Crystal record: Ba3SrSn4O12 (Pmm2)

This crystal was built from SrSnO3 (Imma) by replacing 75% of the Sr by Ba in an ordered pattern.

We optimised the atoms and lattice with plane-wave PBEsol in VASP, keeping the symmetry. We then ran the hybrid HSEsol (VASP) on the result. For comparison we relaxed it with the machine-learned potential SevenNet-l3i5.

Computing times, on virtual CPUs of a shared server
Method | k-points | One run
PBEsol (VASP) | 4×4×3 | 4.3 min on 2 CPUs
HSEsol (VASP) | 2×2×2 | 7.7 min on 8 CPUs
SevenNet-l3i5 | n/a | 1.3 s on 1 CPU
One run is the wall time to compute the 20-atom cell from scratch, at fixed geometry with those k-points, plus any analysis of its bands, orbitals and charges, which differs between methods.

Band gap (eV): PBEsol gives 1.18, HSEsol gives 2.63
Formation energy (eV/atom): PBEsol gives −2.312, SevenNet-l3i5 gives −2.183
Volume per atom (Å³): PBEsol gives 13.96, SevenNet-l3i5 gives 14.48
Harmonic-mean electron mass (m_e): PBEsol gives 0.268

In PBEsol the valence edge is mainly O p.

A sample of this composition has been made, with a cell that fits Pm-3m (Utomo et al., 2013).

At 0 K, SevenNet-l3i5 finds it unstable, with imaginary vibration at the zone centre (down to 49i cm⁻¹). Its PBEsol energy of mixing from SrSnO3 and BaSnO3 in the Imma structure is +8 meV/atom.

{"space_group": "Pmm2 (No. 25)", "abc_angstrom": [5.819, 8.209, 5.845], "angles": [90, 90, 90], "sites": [["O", "4i", 0.2438, 0.2248, 0.2441], ["O", "4i", 0.2509, 0.2674, 0.7491], ["O", "1a", 0, 0, 0.5554], ["O", "1d", 0.5, 0.5, 0.0375], ["O", "1c", 0.5, 0, 0.9642], ["O", "1b", 0, 0.5, 0.4659], ["Ba", "1c", 0.5, 0, 0.5007], ["Ba", "1b", 0, 0.5, 0.9985], ["Sr", "1a", 0, 0, 0.0002], ["Ba", "1d", 0.5, 0.5, 0.5037], ["Sn", "2g", 0, 0.248, 0.5002], ["Sn", "2h", 0.5, 0.2483, 0.0003]]}